Relaxed structures: W

Films of W with (111) faces were cut to different thicknesses. Each has the bulk's composition, and bare surfaces. The in-plane lattice was held at the bulk's, and all atoms relaxed.

The (111) surface of W (Im-3m), 4.6 Å film, relaxed in PBE:
5
Lattice="4.5011 0 0 -2.2505 3.8981 0 0 0 16.6766" pbc="T T F"
W 0 2.599 6.758
W 2.251 1.299 7.478
W 0 0 8.338
W 0 2.599 9.199
W 2.251 1.299 9.918

The (111) surface of W (Im-3m), 10.1 Å film, relaxed in PBE:
11
Lattice="4.5011 0 0 -2.2505 3.8981 0 0 0 22.1914" pbc="T T F"
W 0 2.599 6.779
W 2.251 1.299 7.496
W 0 0 8.192
W 0 2.599 9.272
W 2.251 1.299 10.146
W 0 0 11.096
W 0 2.599 12.046
W 2.251 1.299 12.919
W 0 0 13.999
W 0 2.599 14.696
W 2.251 1.299 15.412

The (111) surface of W (Im-3m), 15.6 Å film, relaxed in PBE:
17
Lattice="4.5011 0 0 -2.2505 3.8981 0 0 0 27.7062" pbc="T T F"
W 0 2.599 6.782
W 2.251 1.299 7.495
W 0 0 8.193
W 0 2.599 9.28
W 2.251 1.299 10.147
W 0 0 11.094
W 0 2.599 12.025
W 2.251 1.299 12.948
W 0 0 13.853
W 0 2.599 14.758
W 2.251 1.299 15.681
W 0 0 16.612
W 0 2.599 17.559
W 2.251 1.299 18.426
W 0 0 19.514
W 0 2.599 20.211
W 2.251 1.299 20.924

The (111) surface of W (Im-3m), 21.1 Å film, relaxed in PBE:
23
Lattice="4.5011 0 0 -2.2505 3.8981 0 0 0 33.221" pbc="T T F"
W 0 2.599 6.782
W 2.251 1.299 7.497
W 0 0 8.191
W 0 2.599 9.279
W 2.251 1.299 10.151
W 0 0 11.094
W 0 2.599 12.022
W 2.251 1.299 12.948
W 0 0 13.85
W 0 2.599 14.769
W 2.251 1.299 15.682
W 0 0 16.611
W 0 2.599 17.539
W 2.251 1.299 18.452
W 0 0 19.371
W 0 2.599 20.274
W 2.251 1.299 21.199
W 0 0 22.127
W 0 2.599 23.07
W 2.251 1.299 23.942
W 0 0 25.03
W 0 2.599 25.724
W 2.251 1.299 26.439
